Relaxed structures: InGaPSb

In InGaPSb, every P atom was replaced by N or As. Each began in the structure of InGaPSb, and the atoms and the lattice relaxed within its symmetry.

InGaAsSb (Pmm2), held on the lattice of InGaPSb, relaxed in PBEsol (VASP):
{"group": "Pmm2", "cell": {"a": 4.186, "b": 4.254, "c": 6.03}, "sites": [["As", "1c", 0.5, 0, 0.7671], ["Ga", "1a", 0, 0, 0.9843], ["In", "1d", 0.5, 0.5, 0.5194], ["Sb", "1b", 0, 0.5, 0.2292]]}
